Relaxed structures: AlCu

In AlCu, every Al atom was replaced by Ti, Ga or Rh. Each began in the structure of AlCu, and the atoms and the lattice relaxed within its symmetry.

AlCu (P3m1), relaxed in LDA (VASP):
{"group": "P3m1", "cell": {"a": 2.724, "c": 8.181}, "sites": [["Al", "1a", 0, 0, 0.5175], ["Al", "1b", "1/3", "2/3", 0.233], ["Cu", "1a", 0, 0, 0.9929], ["Cu", "1c", "2/3", "1/3", 0.7566]]}

TiCu (P3m1), unstable to distortion according to a learned potential, relaxed in PBEsol (our DFT code) (doubtful):
{"group": "P3m1", "cell": {"a": 2.763, "c": 8.546}, "sites": [["Cu", "1a", 0, 0, 0.9895], ["Cu", "1c", "2/3", "1/3", 0.7608], ["Ti", "1a", 0, 0, 0.5094], ["Ti", "1b", "1/3", "2/3", 0.2403]]}

TiCu (P3m1), unstable to distortion according to a learned potential, relaxed in LDA (VASP) (doubtful: it relaxed to a cell whose proportions differ from the given one's by over 8%):
{"group": "P3m1", "cell": {"a": 2.631, "c": 8.922}, "sites": [["Cu", "1a", 0, 0, 0.9864], ["Cu", "1c", "2/3", "1/3", 0.7641], ["Ti", "1a", 0, 0, 0.517], ["Ti", "1b", "1/3", "2/3", 0.2325]]}

TiCu (P3m1), unstable to distortion according to a learned potential, relaxed in r2SCAN (our DFT code):
{"group": "P3m1", "cell": {"a": 2.845, "c": 8.365}, "sites": [["Cu", "1a", 0, 0, 0.9889], ["Cu", "1c", "2/3", "1/3", 0.7613], ["Ti", "1a", 0, 0, 0.5086], ["Ti", "1b", "1/3", "2/3", 0.2412]]}

GaCu (P3m1), unstable to distortion according to a learned potential, relaxed in PBEsol (our DFT code):
{"group": "P3m1", "cell": {"a": 2.775, "c": 8.302}, "sites": [["Cu", "1a", 0, 0, 0.9906], ["Cu", "1c", "2/3", "1/3", 0.7592], ["Ga", "1a", 0, 0, 0.5192], ["Ga", "1b", "1/3", "2/3", 0.231]]}

GaCu (P3m1), unstable to distortion according to a learned potential, relaxed in LDA (VASP):
{"group": "P3m1", "cell": {"a": 2.748, "c": 8.189}, "sites": [["Cu", "1a", 0, 0, 0.9905], ["Cu", "1c", "2/3", "1/3", 0.7594], ["Ga", "1a", 0, 0, 0.5194], ["Ga", "1b", "1/3", "2/3", 0.2307]]}

GaCu (P3m1), unstable to distortion according to a learned potential, relaxed in r2SCAN (our DFT code):
{"group": "P3m1", "cell": {"a": 2.792, "c": 8.283}, "sites": [["Cu", "1a", 0, 0, 0.9911], ["Cu", "1c", "2/3", "1/3", 0.7586], ["Ga", "1a", 0, 0, 0.5184], ["Ga", "1b", "1/3", "2/3", 0.2318]]}

RhCu (P3m1), relaxed in LDA (VASP):
{"group": "P3m1", "cell": {"a": 2.612, "c": 8.345}, "sites": [["Cu", "1a", 0, 0, 0.9926], ["Cu", "1c", "2/3", "1/3", 0.7575], ["Rh", "1a", 0, 0, 0.5042], ["Rh", "1b", "1/3", "2/3", 0.2457]]}

RhCu (P3m1), relaxed in r2SCAN (our DFT code):
{"group": "P3m1", "cell": {"a": 2.645, "c": 8.462}, "sites": [["Cu", "1a", 0, 0, 0.9928], ["Cu", "1c", "2/3", "1/3", 0.7572], ["Rh", "1a", 0, 0, 0.5041], ["Rh", "1b", "1/3", "2/3", 0.2459]]}

RhCu (P3m1), held on the lattice of AlCu, relaxed in PBEsol (our DFT code):
{"group": "P3m1", "cell": {"a": 2.745, "c": 8.268}, "sites": [["Cu", "1a", 0, 0, 0.9937], ["Cu", "1c", "2/3", "1/3", 0.7567], ["Rh", "1a", 0, 0, 0.5028], ["Rh", "1b", "1/3", "2/3", 0.2468]]}

RhCu (P3m1), held on the lattice of AlCu, relaxed in LDA (VASP):
{"group": "P3m1", "cell": {"a": 2.724, "c": 8.183}, "sites": [["Cu", "1a", 0, 0, 0.9931], ["Cu", "1c", "2/3", "1/3", 0.7574], ["Rh", "1a", 0, 0, 0.5033], ["Rh", "1b", "1/3", "2/3", 0.2463]]}

RhCu (P3m1), held on the lattice of AlCu, relaxed in r2SCAN (our DFT code):
{"group": "P3m1", "cell": {"a": 2.746, "c": 8.272}, "sites": [["Cu", "1a", 0, 0, 0.9931], ["Cu", "1c", "2/3", "1/3", 0.7573], ["Rh", "1a", 0, 0, 0.5034], ["Rh", "1b", "1/3", "2/3", 0.2463]]}
